Relaxed structures: Ti2TaW6

In Ti2TaW6, every Ti atom was replaced by Nb or Hf. Each began in the structure of Ti2TaW6, and the atoms and the lattice relaxed within its symmetry.

Ti2TaW6 (C2/m), relaxed in PBEsol:
{"group": "C2/m", "cell": {"a": 13.015, "b": 4.453, "c": 5.244, "beta": 110.81}, "sites": [["Ta", "2a", 0, 0, 0], ["Ti", "4i", 0.1137, 0, 0.5654], ["W", "4i", 0.0546, 0.5, 0.7742], ["W", "4i", 0.1658, 0.5, 0.3296], ["W", "4i", 0.2249, 0, 0.122]]}

Ti2TaW6 (C2/m), relaxed in HSE06:
{"group": "C2/m", "cell": {"a": 13.17, "b": 4.438, "c": 5.281, "beta": 110.87}, "sites": [["Ta", "2a", 0, 0, 0], ["Ti", "4i", 0.114, 0, 0.5683], ["W", "4i", 0.054, 0.5, 0.7733], ["W", "4i", 0.1653, 0.5, 0.3275], ["W", "4i", 0.2257, 0, 0.1258]]}

Ti2TaW6 (C2/m), relaxed in HSE12:
{"group": "C2/m", "cell": {"a": 13.219, "b": 4.419, "c": 5.286, "beta": 110.99}, "sites": [["Ta", "2a", 0, 0, 0], ["Ti", "4i", 0.1138, 0, 0.5686], ["W", "4i", 0.0538, 0.5, 0.7731], ["W", "4i", 0.1652, 0.5, 0.3269], ["W", "4i", 0.2259, 0, 0.1268]]}

Nb2TaW6 (C2/m), relaxed in PBEsol:
{"group": "C2/m", "cell": {"a": 13.116, "b": 4.51, "c": 5.289, "beta": 111.3}, "sites": [["Nb", "4i", 0.1126, 0, 0.5599], ["Ta", "2a", 0, 0, 0], ["W", "4i", 0.056, 0.5, 0.7773], ["W", "4i", 0.1665, 0.5, 0.3298], ["W", "4i", 0.2235, 0, 0.1153]]}

Nb2TaW6 (C2/m), relaxed in HSE06:
{"group": "C2/m", "cell": {"a": 13.167, "b": 4.521, "c": 5.309, "beta": 111.28}, "sites": [["Nb", "4i", 0.1129, 0, 0.5614], ["Ta", "2a", 0, 0, 0], ["W", "4i", 0.056, 0.5, 0.7768], ["W", "4i", 0.1663, 0.5, 0.329], ["W", "4i", 0.2238, 0, 0.1164]]}

Nb2TaW6 (C2/m), relaxed in HSE12:
{"group": "C2/m", "cell": {"a": 13.173, "b": 4.515, "c": 5.305, "beta": 111.28}, "sites": [["Nb", "4i", 0.1129, 0, 0.5618], ["Ta", "2a", 0, 0, 0], ["W", "4i", 0.056, 0.5, 0.7767], ["W", "4i", 0.1663, 0.5, 0.3288], ["W", "4i", 0.2238, 0, 0.1166]]}

Hf2TaW6 (C2/m), relaxed in PBEsol:
{"group": "C2/m", "cell": {"a": 13.24, "b": 4.537, "c": 5.35, "beta": 110.64}, "sites": [["Hf", "4i", 0.1153, 0, 0.5667], ["Ta", "2a", 0, 0, 0], ["W", "4i", 0.0535, 0.5, 0.7793], ["W", "4i", 0.1644, 0.5, 0.3231], ["W", "4i", 0.2256, 0, 0.1259]]}

Hf2TaW6 (C2/m), relaxed in HSE06:
{"group": "C2/m", "cell": {"a": 13.377, "b": 4.53, "c": 5.403, "beta": 110.63}, "sites": [["Hf", "4i", 0.1158, 0, 0.5693], ["Ta", "2a", 0, 0, 0], ["W", "4i", 0.0522, 0.5, 0.7783], ["W", "4i", 0.164, 0.5, 0.3207], ["W", "4i", 0.2261, 0, 0.1302]]}

Hf2TaW6 (C2/m), relaxed in HSE12:
{"group": "C2/m", "cell": {"a": 13.413, "b": 4.516, "c": 5.41, "beta": 110.71}, "sites": [["Hf", "4i", 0.1157, 0, 0.5695], ["Ta", "2a", 0, 0, 0], ["W", "4i", 0.0519, 0.5, 0.7779], ["W", "4i", 0.1641, 0.5, 0.3202], ["W", "4i", 0.2261, 0, 0.1311]]}

Hf2TaW6 (C2/m), held on the lattice of Ti2TaW6, relaxed in r2SCAN:
{"group": "C2/m", "cell": {"a": 13.114, "b": 4.471, "c": 5.282, "beta": 110.83}, "sites": [["Hf", "4i", 0.1148, 0, 0.5663], ["Ta", "2a", 0, 0, 0], ["W", "4i", 0.0535, 0.5, 0.7788], ["W", "4i", 0.1647, 0.5, 0.3237], ["W", "4i", 0.2254, 0, 0.1257]]}

Hf2TaW6 (C2/m), held on the lattice of Ti2TaW6, relaxed in PBEsol:
{"group": "C2/m", "cell": {"a": 13.015, "b": 4.453, "c": 5.244, "beta": 110.81}, "sites": [["Hf", "4i", 0.1145, 0, 0.565], ["Ta", "2a", 0, 0, 0], ["W", "4i", 0.054, 0.5, 0.7791], ["W", "4i", 0.1649, 0.5, 0.3248], ["W", "4i", 0.2251, 0, 0.1237]]}

Hf2TaW6 (C2/m), held on the lattice of Ti2TaW6, relaxed in HSE06:
{"group": "C2/m", "cell": {"a": 13.161, "b": 4.441, "c": 5.28, "beta": 110.87}, "sites": [["Hf", "4i", 0.1149, 0, 0.5675], ["Ta", "2a", 0, 0, 0], ["W", "4i", 0.0531, 0.5, 0.7785], ["W", "4i", 0.1646, 0.5, 0.3227], ["W", "4i", 0.2257, 0, 0.1277]]}

Hf2TaW6 (C2/m), held on the lattice of Ti2TaW6, relaxed in HSE12:
{"group": "C2/m", "cell": {"a": 13.219, "b": 4.419, "c": 5.286, "beta": 110.99}, "sites": [["Hf", "4i", 0.1149, 0, 0.5678], ["Ta", "2a", 0, 0, 0], ["W", "4i", 0.0528, 0.5, 0.7782], ["W", "4i", 0.1647, 0.5, 0.3221], ["W", "4i", 0.2258, 0, 0.1287]]}
